Relaxed structures: Ga3AlN4

In Ga3AlN4, one N atom in 16 (site 1 of 4) was replaced by C or Si. All runs used one cell of 32 atoms, in which the atoms and the lattice relaxed.

Ga3AlN4 (P3m1), relaxed in LDA (VASP):
{"group": "P3m1", "cell": {"a": 3.14, "c": 10.206}, "sites": [["Al", "1c", "2/3", "1/3", 0.5012], ["Ga", "1b", "1/3", "2/3", 0.253], ["Ga", "1b", "1/3", "2/3", 0.7477], ["Ga", "1c", "2/3", "1/3", 0.0005], ["N", "1b", "1/3", "2/3", 0.0631], ["N", "1b", "1/3", "2/3", 0.5574], ["N", "1c", "2/3", "1/3", 0.3165], ["N", "1c", "2/3", "1/3", 0.8106]]}

C substituting for N (site 1 of 4) in Ga3AlN4 (P3m1), 1 in 16, spin-polarized, relaxed in LDA (VASP):
{"group": "P3m1", "cell": {"a": 6.29, "c": 10.271}, "sites": [["Al", "1b", "1/3", "2/3", 0.4984], ["Al", "3d", 0.3381, 0.169, 0.5019], ["C", "1a", 0, 0, 0.4389], ["Ga", "1a", 0, 0, 0.252], ["Ga", "1a", 0, 0, 0.7457], ["Ga", "1b", "1/3", "2/3", 0.0012], ["Ga", "3d", 0.0015, 0.5007, 0.7487], ["Ga", "3d", 0.3335, 0.1667, 0.9984], ["Ga", "3d", 0.5007, 0.0013, 0.2522], ["N", "1a", 0, 0, 0.9352], ["N", "1b", "1/3", "2/3", 0.1904], ["N", "1b", "1/3", "2/3", 0.6828], ["N", "3d", 0.0014, 0.5007, 0.9368], ["N", "3d", 0.3354, 0.1677, 0.186], ["N", "3d", 0.3362, 0.1681, 0.6857], ["N", "3d", 0.5001, 0.0002, 0.4421]]}

Si substituting for N (site 1 of 4) in Ga3AlN4 (P3m1), 1 in 16, relaxed in LDA (VASP):
{"group": "P3m1", "cell": {"a": 6.365, "c": 10.461}, "sites": [["Al", "1b", "1/3", "2/3", 0.4993], ["Al", "3d", 0.3681, 0.184, 0.5146], ["Ga", "1a", 0, 0, 0.2167], ["Ga", "1a", 0, 0, 0.7457], ["Ga", "1b", "1/3", "2/3", 0.0056], ["Ga", "3d", 0.0061, 0.503, 0.7536], ["Ga", "3d", 0.3382, 0.1691, 0.9937], ["Ga", "3d", 0.5023, 0.0046, 0.2514], ["N", "1a", 0, 0, 0.935], ["N", "1b", "1/3", "2/3", 0.1943], ["N", "1b", "1/3", "2/3", 0.6828], ["N", "3d", 0.0061, 0.503, 0.9371], ["N", "3d", 0.3415, 0.1707, 0.6936], ["N", "3d", 0.3447, 0.1724, 0.1774], ["N", "3d", 0.5009, 0.0018, 0.4436], ["Si", "1a", 0, 0, 0.4257]]}
